Relaxed structures: ZnLa2O4

Shear strain was applied to ZnLa2O4 between [110] and [001]. The strain is the decrease of the right angle between them, in hundredths of a radian. Indices refer to the conventional cell of the ordered crystal (I4/mmm). Only the atoms relaxed in the strained cells.

ZnLa2O4 (I4/mmm), +1.12% shear strain between [110] and [001], relaxed in PBEsol (VASP):
{"group": "C2/m", "cell": {"a": 5.503, "b": 5.503, "c": 6.824, "beta": 113.14}, "sites": [["La", "4i", 0.1323, 0.5, 0.2736], ["O", "4e", 0.25, 0.25, 0], ["O", "4i", 0.1874, 0, 0.3639], ["Zn", "2a", 0, 0, 0]]}

ZnLa2O4 (I4/mmm), +2.25% shear strain between [110] and [001], relaxed in PBEsol (VASP):
{"group": "C2/m", "cell": {"a": 5.503, "b": 5.503, "c": 6.796, "beta": 112.59}, "sites": [["La", "4i", 0.1294, 0.5, 0.2735], ["O", "4e", 0.25, 0.25, 0], ["O", "4i", 0.1907, 0, 0.3639], ["Zn", "2a", 0, 0, 0]]}

ZnLa2O4 (I4/mmm), +3.38% shear strain between [110] and [001], relaxed in PBEsol (VASP):
{"group": "C2/m", "cell": {"a": 5.504, "b": 5.503, "c": 6.767, "beta": 112.04}, "sites": [["La", "4i", 0.1268, 0.5, 0.2734], ["O", "4e", 0.25, 0.25, 0], ["O", "4i", 0.1937, 0, 0.3641], ["Zn", "2a", 0, 0, 0]]}
